Relaxed structures: CaPd2

In CaPd2 at 1.5 GPa, every Pd atom was replaced by Ni or Pt. Each began in the structure of CaPd2, and the atoms and the lattice relaxed at 1.5 GPa within its symmetry.

CaPd2 (Fd-3m), at 1.5 GPa, relaxed in optB88-vdW (SIESTA):
{"group": "Fd-3m", "origin": 2, "cell": {"a": 7.66}, "sites": [["Ca", "8b", 0.125, 0.125, 0.625], ["Pd", "16c", 0, 0, 0]]}

CaNi2 (Fd-3m), at 1.5 GPa, relaxed in PBE (GPAW):
{"group": "Fd-3m", "origin": 2, "cell": {"a": 7.164}, "sites": [["Ca", "8b", 0.125, 0.125, 0.625], ["Ni", "16c", 0, 0, 0]]}

CaNi2 (Fd-3m), at 1.5 GPa, relaxed in optB88-vdW (SIESTA):
{"group": "Fd-3m", "origin": 2, "cell": {"a": 7.123}, "sites": [["Ca", "8b", 0.125, 0.125, 0.625], ["Ni", "16c", 0, 0, 0]]}

CaPt2 (Fd-3m), at 1.5 GPa, relaxed in PBE (GPAW):
{"group": "Fd-3m", "origin": 2, "cell": {"a": 7.689}, "sites": [["Ca", "8b", 0.125, 0.125, 0.625], ["Pt", "16c", 0, 0, 0]]}

CaPt2 (Fd-3m), at 1.5 GPa, relaxed in r2SCAN (GPAW):
{"group": "Fd-3m", "origin": 2, "cell": {"a": 7.641}, "sites": [["Ca", "8b", 0.125, 0.125, 0.625], ["Pt", "16c", 0, 0, 0]]}

CaPt2 (Fd-3m), at 1.5 GPa, relaxed in optB88-vdW (SIESTA):
{"group": "Fd-3m", "origin": 2, "cell": {"a": 7.683}, "sites": [["Ca", "8b", 0.125, 0.125, 0.625], ["Pt", "16c", 0, 0, 0]]}
